Relaxed structures: CaCl2

A second layer was laid on a sheet of CaCl2, in different stackings. The atoms and the in-plane lattice relaxed, and the threefold axis kept the layers from sliding.

A sheet of CaCl2, relaxed in PBE+D3(BJ) (ABINIT):
3
Lattice="4.0708 0 0 -2.0354 3.5254 0 0 0 16.0748" pbc="T T F"
Cl 2.035 1.175 6.619
Ca 0 0 8.037
Cl 0 2.35 9.456

A sheet of CaCl2, two layers, parallel, Cl over Ca, relaxed in PBE+D3(BJ) (ABINIT):
6
Lattice="4.0868 0 0 -2.0434 3.5392 0 0 0 21.6266" pbc="T T F"
Cl 2.043 1.18 6.576
Ca 0 0 7.986
Cl 0 2.359 9.38
Cl 0 0 12.247
Ca 0 2.359 13.64
Cl 2.043 1.18 15.05

A sheet of CaCl2, two layers, parallel, Cl over Cl, relaxed in PBE+D3(BJ) (ABINIT):
6
Lattice="4.0661 0 0 -2.0331 3.5214 0 0 0 22.3266" pbc="T T F"
Cl 2.033 1.174 6.497
Ca 0 0 7.917
Cl 0 2.348 9.333
Cl 0 2.348 12.993
Ca 2.033 1.174 14.41
Cl 0 0 15.83

A sheet of CaCl2, two layers, parallel, Cl over a deeper Cl, relaxed in PBE+D3(BJ) (ABINIT):
6
Lattice="4.0729 0 0 -2.0365 3.5272 0 0 0 21.6266" pbc="T T F"
Cl 2.036 1.176 6.516
Ca 0 0 7.933
Cl 0 2.351 9.341
Cl 2.036 1.176 12.285
Ca 0 0 13.694
Cl 0 2.351 15.111

A sheet of CaCl2, two layers, turned 180°, Cl over Cl, relaxed in PBE+D3(BJ) (ABINIT):
6
Lattice="4.0658 0 0 -2.0329 3.5211 0 0 0 22.3266" pbc="T T F"
Cl 2.033 1.174 6.495
Ca 0 0 7.916
Cl 0 2.347 9.332
Cl 0 2.347 12.994
Ca 0 0 14.411
Cl 2.033 1.174 15.832
